Relaxed structures: CuGe3Te4

A uniaxial stress strained CuGe3Te4 along [001]. Positive strain is tensile. Indices refer to the conventional cell of the ordered crystal (Cmmm). The atoms and the rest of the lattice relaxed, so that the only stress is the imposed one.

CuGe3Te4 (Cmmm), -0.8% uniaxial strain along [001], relaxed in PBE (VASP):
{"group": "Cmmm", "cell": {"a": 8.296, "b": 11.746, "c": 4.117}, "sites": [["Cu", "2d", 0, 0, 0.5], ["Ge", "2c", 0, 0.5, 0.5], ["Ge", "4e", 0.25, 0.25, 0], ["Te", "4g", 0.2362, 0, 0], ["Te", "4j", 0, 0.2438, 0.5]]}

CuGe3Te4 (Cmmm), +0.8% uniaxial strain along [001], relaxed in PBE (VASP):
{"group": "Cmmm", "cell": {"a": 8.228, "b": 11.731, "c": 4.184}, "sites": [["Cu", "2d", 0, 0, 0.5], ["Ge", "2c", 0, 0.5, 0.5], ["Ge", "4e", 0.25, 0.25, 0], ["Te", "4g", 0.2365, 0, 0], ["Te", "4j", 0, 0.2434, 0.5]]}

CuGe3Te4 (Cmmm), +1.6% uniaxial strain along [001], relaxed in PBE (VASP):
{"group": "Cmmm", "cell": {"a": 8.197, "b": 11.724, "c": 4.217}, "sites": [["Cu", "2d", 0, 0, 0.5], ["Ge", "2c", 0, 0.5, 0.5], ["Ge", "4e", 0.25, 0.25, 0], ["Te", "4g", 0.2365, 0, 0], ["Te", "4j", 0, 0.2432, 0.5]]}

CuGe3Te4 (Cmmm), +1.6% uniaxial strain along [001], other dimensions held, relaxed in PBE (VASP):
{"group": "Cmmm", "cell": {"a": 8.26, "b": 11.741, "c": 4.217}, "sites": [["Cu", "2d", 0, 0, 0.5], ["Ge", "2c", 0, 0.5, 0.5], ["Ge", "4e", 0.25, 0.25, 0], ["Te", "4g", 0.237, 0, 0], ["Te", "4j", 0, 0.2429, 0.5]]}
